Monoclinic HfTiV2O8 from first principles

The starting structure is that of TiO2 (C2/m), with 1/2 of the Ti replaced by V and 1/4 of the Ti replaced by Hf in one ordered arrangement.

How was it computed?
The DFT code relaxed the cell in PBEsol, with the DFT code's soft PAW datasets, plane waves to 420 eV, Gaussian smearing of 0.1 eV. That geometry also served for the hybrid HSE06. A copy was also relaxed with the machine-learned potential MACE-MPA-0.

Computing times, on virtual CPUs of a shared Intel Xeon (Granite Rapids) server
Method | k-points | One run
PBEsol | 8×8×5 | 98 s on 8 CPUs
r2SCAN | 8×8×5 | 3.1 min on 6 CPUs
HSE06 | 5×5×3 | 8.4 min on 4 CPUs
MACE-MPA-0 | n/a | under 1 s on 1 CPU
One run is the wall time to compute the 12-atom cell from scratch, at fixed geometry with those k-points, plus any analysis of its bands, orbitals and charges, which differs between methods.

Bulk HfTiV2O8 was computed with parallel spins. At its relaxed geometry under PBEsol, the lower of two antiparallel starts ends within 15 meV per magnetic atom, so the true order is left open.

Where are the atoms?
data_HfTiV2O8
_symmetry_space_group_name_H-M 'Cm'
_symmetry_Int_Tables_number 8
_cell_length_a 12.399
_cell_length_b 3.777
_cell_length_c 6.545
_cell_angle_alpha 90
_cell_angle_beta 107.31
_cell_angle_gamma 90
loop_
_atom_site_label
_atom_site_fract_x
_atom_site_fract_y
_atom_site_fract_z
O1 0.9342 0 0.6154
O2 0.3544 0 0.281
O3 0.8678 0 0.9823
O4 0.0536 0 0.3657
O5 0.2676 0 0.6445
O6 0.1305 0 0.0296
O7 0.7359 0 0.3524
O8 0.6522 0 0.7244
Ti1 0.8954 0 0.2932
V1 0.1986 0 0.292
V2 0.8079 0 0.7157
Hf1 0.102 0 0.7038

What does the calculation predict?
Property | PBEsol | HSE06 | MACE-MPA-0
Band gap (eV) | 0.15 | 2.77 | n/a
Formation energy (eV/atom) | −2.821 | n/a | n/a
Spin moment per atom (μB) | 0.17 | 0.17 | n/a
Volume per atom (Å³) | 12.19 | n/a | 12.85

The PBEsol gap is so narrow that the bands may be crossed or inverted.

What is known of its stability?
At 0 K, MACE-MPA-0 finds no imaginary vibration at the zone centre.